Relaxed structures: Sn3GeO8

In Sn3GeO8, one Sn atom in 6 (site 3 of 3) was replaced by Sb or Bi. All runs used one cell of 24 atoms, in which the atoms and the lattice relaxed.

Sb substituting for Sn (site 3 of 3) in Sn3GeO8 (Pmmm), 1 in 6, relaxed in PBEsol (Quantum ESPRESSO):
{"group": "Cmmm", "cell": {"a": 6.321, "b": 13.39, "c": 6.677}, "sites": [["Ge", "4g", 0.2481, 0.5, 0], ["O", "4i", 0, 0.0904, 0], ["O", "4i", 0, 0.409, 0], ["O", "4j", 0, 0.1526, 0.5], ["O", "4j", 0, 0.3497, 0.5], ["O", "8m", 0.25, 0.25, 0.1954], ["O", "8o", 0.2448, 0.5, 0.2978], ["Sb", "2c", 0, 0.5, 0.5], ["Sn", "2d", 0, 0, 0.5], ["Sn", "4f", 0.25, 0.25, 0.5], ["Sn", "4i", 0, 0.2495, 0]]}

Bi substituting for Sn (site 3 of 3) in Sn3GeO8 (Pmmm), 1 in 6, spin-polarized, relaxed in PBEsol (Quantum ESPRESSO):
{"group": "Cmmm", "cell": {"a": 6.366, "b": 13.52, "c": 6.672}, "sites": [["Bi", "2d", 0, 0, 0.5], ["Ge", "4g", 0.2466, 0.5, 0], ["O", "4i", 0, 0.0901, 0], ["O", "4i", 0, 0.4085, 0], ["O", "4j", 0, 0.1581, 0.5], ["O", "4j", 0, 0.3486, 0.5], ["O", "8m", 0.25, 0.25, 0.1939], ["O", "8o", 0.239, 0.5, 0.2862], ["Sn", "2c", 0, 0.5, 0.5], ["Sn", "4f", 0.25, 0.25, 0.5], ["Sn", "4i", 0, 0.2495, 0]]}
